Relaxed structures: TaVN2

The amount of Sb in TaVN2 was varied, by putting it in place of one Ta atom (site 2 of 3) in cells of 36 and 24 atoms. In each cell the atoms and the lattice relaxed.

Sb substituting for Ta (site 2 of 3) in TaVN2 (P-6), 11.1% Sb, relaxed in PBEsol (VASP):
{"group": "R3", "cell": {"a": 8.759, "c": 17.107}, "sites": [["N", "9b", 0.0793, 0.2086, 0.585], ["N", "9b", 0.0807, 0.2099, 0.4164], ["N", "9b", 0.0828, 0.2101, 0.7493], ["N", "9b", 0.0837, 0.2113, 0.9164], ["N", "9b", 0.0882, 0.2211, 0.0737], ["N", "9b", 0.0888, 0.2208, 0.2592], ["Sb", "3a", 0, 0, 0.1661], ["Ta", "3a", 0, 0, 0.3358], ["Ta", "3a", 0, 0, 0.5006], ["Ta", "3a", 0, 0, 0.6671], ["Ta", "3a", 0, 0, 0.833], ["Ta", "3a", 0, 0, 0.9971], ["Ta", "9b", 0.0011, 0.3306, 0.1667], ["V", "9b", 0.0008, 0.6639, 0.0832], ["V", "9b", 0.0021, 0.664, 0.2501], ["V", "9b", 0.003, 0.3347, 0.3335]]}

Sb substituting for Ta (site 2 of 3) in TaVN2 (P-6), 16.7% Sb, relaxed in PBEsol (VASP):
{"group": "P-6", "cell": {"a": 5.062, "c": 11.529}, "sites": [["N", "6l", 0.0452, 0.3369, 0.3763], ["N", "6l", 0.0457, 0.3561, 0.1418], ["Sb", "1a", 0, 0, 0], ["Ta", "1b", 0, 0, 0.5], ["Ta", "1c", "1/3", "2/3", 0], ["Ta", "1d", "1/3", "2/3", 0.5], ["Ta", "2g", 0, 0, 0.2554], ["V", "2h", "1/3", "2/3", 0.2564], ["V", "2i", "2/3", "1/3", 0.1384], ["V", "2i", "2/3", "1/3", 0.3809]]}
